Relaxed structures: TlInSe2

In TlInSe2, every Tl atom was replaced by Ga or Au. Each began in the structure of TlInSe2, and the atoms and the lattice relaxed within its symmetry.

TlInSe2 (R3m), relaxed in r2SCAN (VASP):
{"group": "R3m", "cell": {"a": 4.033, "c": 23.226}, "sites": [["In", "3a", 0, 0, 0.1679], ["Se", "3a", 0, 0, 0.5671], ["Se", "3a", 0, 0, 0.7688], ["Tl", "3a", 0, 0, 0.9996]]}

TlInSe2 (R3m), relaxed in PBEsol (Quantum ESPRESSO):
{"group": "R3m", "cell": {"a": 4.0, "c": 22.67}, "sites": [["In", "3a", 0, 0, 0.832], ["Se", "3a", 0, 0, 0.2331], ["Se", "3a", 0, 0, 0.4314], ["Tl", "3a", 0, 0, 0.0001]]}

TlInSe2 (R3m), relaxed in LAK (VASP):
{"group": "R3m", "cell": {"a": 4.112, "c": 23.853}, "sites": [["In", "3a", 0, 0, 0.8322], ["Se", "3a", 0, 0, 0.2294], ["Se", "3a", 0, 0, 0.4345], ["Tl", "3a", 0, 0, 0.0005]]}

TlInSe2 (R3m), relaxed in vdW-DF-cx (SIESTA):
{"group": "R3m", "cell": {"a": 4.053, "c": 23.123}, "sites": [["In", "3a", 0, 0, 0.832], ["Se", "3a", 0, 0, 0.2327], ["Se", "3a", 0, 0, 0.4319], ["Tl", "3a", 0, 0, 0]]}

GaInSe2 (R3m), relaxed in r2SCAN (VASP) (doubtful):
{"group": "R3m", "cell": {"a": 3.987, "c": 21.758}, "sites": [["Ga", "3a", 0, 0, 0.0082], ["In", "3a", 0, 0, 0.8328], ["Se", "3a", 0, 0, 0.2338], ["Se", "3a", 0, 0, 0.4218]]}

GaInSe2 (R3m), relaxed in PBEsol (Quantum ESPRESSO):
{"group": "R3m", "cell": {"a": 3.927, "c": 20.918}, "sites": [["Ga", "3a", 0, 0, 0.0009], ["In", "3a", 0, 0, 0.8313], ["Se", "3a", 0, 0, 0.2431], ["Se", "3a", 0, 0, 0.4213]]}

GaInSe2 (R3m), relaxed in vdW-DF-cx (SIESTA):
{"group": "R3m", "cell": {"a": 4.006, "c": 21.525}, "sites": [["Ga", "3a", 0, 0, 0.0004], ["In", "3a", 0, 0, 0.8315], ["Se", "3a", 0, 0, 0.2405], ["Se", "3a", 0, 0, 0.4243]]}

AuInSe2 (R3m), unstable to distortion according to a learned potential, relaxed in r2SCAN (VASP):
{"group": "R3m", "cell": {"a": 3.927, "c": 20.511}, "sites": [["Au", "3a", 0, 0, 0.0049], ["In", "3a", 0, 0, 0.8326], ["Se", "3a", 0, 0, 0.2426], ["Se", "3a", 0, 0, 0.4165]]}

AuInSe2 (R3m), unstable to distortion according to a learned potential, relaxed in PBEsol (Quantum ESPRESSO):
{"group": "R3m", "cell": {"a": 3.883, "c": 20.155}, "sites": [["Au", "3a", 0, 0, 0.0028], ["In", "3a", 0, 0, 0.8325], ["Se", "3a", 0, 0, 0.2464], ["Se", "3a", 0, 0, 0.4149]]}

AuInSe2 (R3m), unstable to distortion according to a learned potential, relaxed in LAK (VASP):
{"group": "R3m", "cell": {"a": 4.023, "c": 21.196}, "sites": [["Au", "3a", 0, 0, 0.009], ["In", "3a", 0, 0, 0.8328], ["Se", "3a", 0, 0, 0.237], ["Se", "3a", 0, 0, 0.4177]]}

AuInSe2 (R3m), unstable to distortion according to a learned potential, relaxed in vdW-DF-cx (SIESTA):
{"group": "R3m", "cell": {"a": 3.935, "c": 20.638}, "sites": [["Au", "3a", 0, 0, 0.0029], ["In", "3a", 0, 0, 0.8326], ["Se", "3a", 0, 0, 0.2447], ["Se", "3a", 0, 0, 0.4164]]}

AuInSe2 (R3m), held on the lattice of TlInSe2, relaxed in r2SCAN (VASP) (doubtful):
{"group": "R3m", "cell": {"a": 4.033, "c": 23.222}, "sites": [["Au", "3a", 0, 0, 0.9676], ["In", "3a", 0, 0, 0.1689], ["Se", "3a", 0, 0, 0.589], ["Se", "3a", 0, 0, 0.7779]]}

AuInSe2 (R3m), held on the lattice of TlInSe2, relaxed in PBEsol (Quantum ESPRESSO):
{"group": "R3m", "cell": {"a": 4.0, "c": 22.666}, "sites": [["Au", "3a", 0, 0, 0.9703], ["In", "3a", 0, 0, 0.1676], ["Se", "3a", 0, 0, 0.5913], ["Se", "3a", 0, 0, 0.7742]]}

AuInSe2 (R3m), held on the lattice of TlInSe2, relaxed in LAK (VASP):
{"group": "R3m", "cell": {"a": 4.112, "c": 23.846}, "sites": [["Au", "3a", 0, 0, 0.034], ["In", "3a", 0, 0, 0.832], ["Se", "3a", 0, 0, 0.2202], ["Se", "3a", 0, 0, 0.4104]]}

AuInSe2 (R3m), held on the lattice of TlInSe2, relaxed in vdW-DF-cx (SIESTA):
{"group": "R3m", "cell": {"a": 4.053, "c": 23.123}, "sites": [["Au", "3a", 0, 0, 0.0227], ["In", "3a", 0, 0, 0.8326], ["Se", "3a", 0, 0, 0.2283], ["Se", "3a", 0, 0, 0.413]]}
